Relaxed structures: LaSb

Films of LaSb with (110) faces were cut to different thicknesses. Each has the bulk's composition, and bare surfaces. The in-plane lattice was held at the bulk's, and all atoms relaxed.

The (110) surface of LaSb (Fm-3m), 4.6 Å film, relaxed in PBEsol (VASP):
4
Lattice="4.5621 0 0 0 6.4518 0 0 0 15.2813" pbc="T T F"
Sb 2.281 0 6.51
La 2.281 3.226 6.724
La 0 0 8.557
Sb 0 3.226 8.771

The (110) surface of LaSb (Fm-3m), 6.8 Å film, relaxed in PBEsol (VASP):
6
Lattice="4.5621 0 0 0 6.4518 0 0 0 17.5626" pbc="T T F"
Sb 2.281 0 6.462
La 2.281 3.226 6.637
La 0 0 8.781
Sb 0 3.226 8.781
La 2.281 3.226 10.925
Sb 2.281 0 11.1

The (110) surface of LaSb (Fm-3m), 9.1 Å film, relaxed in PBEsol (VASP):
8
Lattice="4.5621 0 0 0 6.4518 0 0 0 19.8439" pbc="T T F"
Sb 2.281 0 6.481
La 2.281 3.226 6.681
La 0 0 8.679
Sb 0 3.226 8.781
Sb 2.281 0 11.063
La 2.281 3.226 11.165
La 0 0 13.163
Sb 0 3.226 13.363

The (110) surface of LaSb (Fm-3m), 11.4 Å film, relaxed in PBEsol (VASP):
10
Lattice="4.5621 0 0 0 6.4518 0 0 0 22.1252" pbc="T T F"
Sb 2.281 0 6.457
La 2.281 3.226 6.663
La 0 0 8.739
Sb 0 3.226 8.775
Sb 2.281 0 11.063
La 2.281 3.226 11.063
La 0 0 13.386
Sb 0 3.226 13.35
La 2.281 3.226 15.462
Sb 2.281 0 15.668
